Crystal record: LiBaZnF6 (P312)

This crystal was derived from LiSrZnF6 (P312) by replacing Sr by Ba.

Our DFT code relaxed the cell in r2SCAN, with our DFT code's soft PAW datasets, plane waves to 500 eV, Gaussian smearing of 0.1 eV. A copy was also relaxed with the hybrid HSE06 (our DFT code), PBEsol (our DFT code) and the machine-learned potential PET-MAD-S 1.6.

Computing times, on virtual CPUs of a shared AMD EPYC server
Method | k-points | One run
r2SCAN (our DFT code) | 7×7×6 | 44 s on 1 CPU
PBEsol (our DFT code) | 7×7×6 | 34 s on 1 CPU
revTPSS (VASP) | 7×7×6 | not given
mBEEF (VASP) | 7×7×6 | not given
HSE06 (our DFT code) | 7×7×6 | 2.3 min on 4 CPUs
PET-MAD-S 1.6 | n/a | under 1 s on 1 CPU
One run is the wall time to compute the 9-atom cell from scratch, at fixed geometry with those k-points, plus any analysis of its bands, orbitals and charges, which differs between methods.

HSE06 tends to make a metal's bands too wide and its moments too large, so a GGA is often nearer to measurement. The density of states is a broadened average over interpolated bands, and can be 20% or more from the value at the Fermi level itself. A review of the runs doubts the band gap and density of states, as a missing or small moment may come from starting with too little spin, or none. A review of the runs doubts the band gap and density of states from HSE06 (our DFT code), as the run may have ended in a false, metastable or unconverged electronic or spin state.

{"space_group": "P312 (No. 149)", "abc_angstrom": [5.214, 5.214, 5.549], "angles": [90, 90, 120], "sites": [["Li", "1a", 0, 0, 0], ["F", "6l", 0.3422, 0.2847, 0.2031], ["Zn", "1e", 0.6667, 0.3333, 0], ["Ba", "1d", 0.3333, 0.6667, 0.5]]}

Property | r2SCAN | HSE06 | PBEsol | PET-MAD-S 1.6
Formation energy (eV/atom) | −2.929 | −2.706 | −2.705 | −2.972
Volume per atom (Å³) | 14.52 | 14.81 | 14.46 | 14.59
Bulk modulus (GPa) | n/a | n/a | 51 | 49
Density of states at E_F (states/eV per atom) | 0.99 | 0.88 | 1.01 | n/a
Shear modulus (GPa) | n/a | n/a | 18 | 18
Debye temperature from elasticity (K) | n/a | n/a | 287 | 291
Highest phonon at Γ (cm⁻¹) | 457 | 441 | 442 | 488

It has no band gap in r2SCAN, and the states at the Fermi level are mainly F p and Zn d. It has none in HSE06 either.

At 0 K, r2SCAN finds no imaginary vibration at the zone centre, though HSE06 finds it unstable, with imaginary vibration at the zone centre (down to 338i cm⁻¹).